Relaxed structures: C18H4Cl4N4S4

In C18H4Cl4N4S4 at 2 GPa, every Cl atom was replaced by F, Br or I. Each began in the structure of C18H4Cl4N4S4, and the atoms and the lattice relaxed at 2 GPa within its symmetry.

C18H4F4N4S4 (P-1), at 2 GPa, relaxed in HSE06+D3 (VASP):
{"group": "P-1", "cell": {"a": 5.601, "b": 7.813, "c": 9.136, "alpha": 83.83, "beta": 77.44, "gamma": 77.27}, "sites": [["C", "2i", 0.0024, 0.0384, 0.0621], ["C", "2i", 0.1209, 0.2132, 0.5221], ["C", "2i", 0.1216, 0.5733, 0.2456], ["C", "2i", 0.1218, 0.3299, 0.752], ["C", "2i", 0.1231, 0.7916, 0.6988], ["C", "2i", 0.1244, 0.109, 0.2998], ["C", "2i", 0.1244, 0.6881, 0.476], ["C", "2i", 0.2427, 0.2233, 0.6385], ["C", "2i", 0.2447, 0.5806, 0.3573], ["F", "2i", 0.2294, 0.4699, 0.1317], ["F", "2i", 0.2345, 0.3468, 0.863], ["H", "2i", 0.4291, 0.5013, 0.3585], ["H", "2i", 0.4298, 0.1473, 0.6346], ["N", "2i", 0.2427, 0.1104, 0.4066], ["N", "2i", 0.2437, 0.6935, 0.5897], ["S", "2i", 0.2488, 0.8071, 0.8524], ["S", "2i", 0.2614, 0.9882, 0.1455]]}

C18H4F4N4S4 (P-1), at 2 GPa, relaxed in r2SCAN+D3(BJ) (our DFT code):
{"group": "P-1", "cell": {"a": 5.558, "b": 7.679, "c": 9.08, "alpha": 82.91, "beta": 77.01, "gamma": 78.13}, "sites": [["C", "2i", 0.0025, 0.0391, 0.0623], ["C", "2i", 0.1219, 0.2151, 0.5254], ["C", "2i", 0.1223, 0.5712, 0.2413], ["C", "2i", 0.1224, 0.3332, 0.7561], ["C", "2i", 0.1233, 0.7905, 0.6965], ["C", "2i", 0.125, 0.1109, 0.3021], ["C", "2i", 0.1258, 0.6869, 0.4724], ["C", "2i", 0.2444, 0.2262, 0.6422], ["C", "2i", 0.2467, 0.5794, 0.3534], ["F", "2i", 0.2297, 0.4677, 0.1275], ["F", "2i", 0.2353, 0.3515, 0.867], ["H", "2i", 0.4319, 0.5006, 0.3546], ["H", "2i", 0.4326, 0.1514, 0.6381], ["N", "2i", 0.245, 0.1126, 0.4094], ["N", "2i", 0.2457, 0.6927, 0.5867], ["S", "2i", 0.2508, 0.8058, 0.8518], ["S", "2i", 0.2636, 0.9898, 0.1462]]}

C18H4Br4N4S4 (P-1), at 2 GPa, relaxed in rVV10 (our DFT code):
{"group": "P-1", "cell": {"a": 6.073, "b": 7.385, "c": 10.354, "alpha": 85.65, "beta": 77.0, "gamma": 77.62}, "sites": [["Br", "2i", 0.2595, 0.4916, 0.1323], ["Br", "2i", 0.2962, 0.3176, 0.8217], ["C", "2i", 0.0013, 0.0345, 0.0587], ["C", "2i", 0.1047, 0.611, 0.2946], ["C", "2i", 0.1101, 0.7124, 0.5095], ["C", "2i", 0.1158, 0.8123, 0.7117], ["C", "2i", 0.1236, 0.0966, 0.273], ["C", "2i", 0.1255, 0.1924, 0.4768], ["C", "2i", 0.1289, 0.2981, 0.6906], ["C", "2i", 0.2225, 0.6117, 0.3943], ["C", "2i", 0.2438, 0.2002, 0.5782], ["H", "2i", 0.3996, 0.5357, 0.3865], ["H", "2i", 0.4236, 0.1295, 0.5674], ["N", "2i", 0.2301, 0.7173, 0.6067], ["N", "2i", 0.2416, 0.0966, 0.3645], ["S", "2i", 0.2461, 0.8311, 0.8434], ["S", "2i", 0.2547, 0.9935, 0.1205]]}

C18H4I4N4S4 (P-1), at 2 GPa, relaxed in HSE06+D3 (VASP):
{"group": "P-1", "cell": {"a": 6.478, "b": 7.84, "c": 10.367, "alpha": 83.9, "beta": 76.1, "gamma": 75.1}, "sites": [["C", "2i", 0.0015, 0.0304, 0.058], ["C", "2i", 0.0898, 0.6206, 0.3149], ["C", "2i", 0.0975, 0.7255, 0.5226], ["C", "2i", 0.1071, 0.8248, 0.7174], ["C", "2i", 0.1211, 0.0864, 0.2652], ["C", "2i", 0.1255, 0.1826, 0.4622], ["C", "2i", 0.1326, 0.2899, 0.6693], ["C", "2i", 0.2016, 0.6245, 0.4111], ["C", "2i", 0.2389, 0.1933, 0.5592], ["H", "2i", 0.37, 0.5517, 0.4031], ["H", "2i", 0.4104, 0.1269, 0.5457], ["I", "2i", 0.2555, 0.4909, 0.1422], ["I", "2i", 0.312, 0.3103, 0.8044], ["N", "2i", 0.213, 0.7324, 0.6148], ["N", "2i", 0.2331, 0.0871, 0.3533], ["S", "2i", 0.231, 0.843, 0.8432], ["S", "2i", 0.2406, 0.9871, 0.1158]]}

C18H4I4N4S4 (P-1), at 2 GPa, relaxed in r2SCAN+D3(BJ) (our DFT code):
{"group": "P-1", "cell": {"a": 6.469, "b": 7.675, "c": 10.383, "alpha": 83.27, "beta": 75.84, "gamma": 75.65}, "sites": [["C", "2i", 0.0019, 0.0309, 0.058], ["C", "2i", 0.086, 0.6205, 0.3148], ["C", "2i", 0.0949, 0.7259, 0.5218], ["C", "2i", 0.105, 0.8257, 0.7162], ["C", "2i", 0.1219, 0.0837, 0.2667], ["C", "2i", 0.1278, 0.1797, 0.4634], ["C", "2i", 0.1357, 0.2885, 0.6697], ["C", "2i", 0.1981, 0.6232, 0.4111], ["C", "2i", 0.2417, 0.1907, 0.5598], ["H", "2i", 0.3657, 0.5491, 0.4036], ["H", "2i", 0.413, 0.1238, 0.5464], ["I", "2i", 0.2518, 0.4894, 0.1407], ["I", "2i", 0.3179, 0.3113, 0.8038], ["N", "2i", 0.2111, 0.7323, 0.6137], ["N", "2i", 0.2348, 0.0835, 0.3544], ["S", "2i", 0.2308, 0.8406, 0.8429], ["S", "2i", 0.2424, 0.9865, 0.1153]]}
